Relaxed structures: TlInSSe

Hydrostatic pressure was applied to TlInSSe. The atoms and the lattice relaxed at each pressure.

TlInSSe (P4/mmm), at 0.5 GPa, relaxed in PBE (GPAW):
{"group": "P4/mmm", "cell": {"a": 4.153, "c": 5.823}, "sites": [["In", "1d", 0.5, 0.5, 0.5], ["S", "1c", 0.5, 0.5, 0], ["Se", "1b", 0, 0, 0.5], ["Tl", "1a", 0, 0, 0]]}

TlInSSe (P4/mmm), at 1 GPa, relaxed in PBE (GPAW):
{"group": "P4/mmm", "cell": {"a": 4.138, "c": 5.807}, "sites": [["In", "1d", 0.5, 0.5, 0.5], ["S", "1c", 0.5, 0.5, 0], ["Se", "1b", 0, 0, 0.5], ["Tl", "1a", 0, 0, 0]]}

TlInSSe (P4/mmm), at 2 GPa, relaxed in PBE (GPAW):
{"group": "P4/mmm", "cell": {"a": 4.113, "c": 5.776}, "sites": [["In", "1d", 0.5, 0.5, 0.5], ["S", "1c", 0.5, 0.5, 0], ["Se", "1b", 0, 0, 0.5], ["Tl", "1a", 0, 0, 0]]}
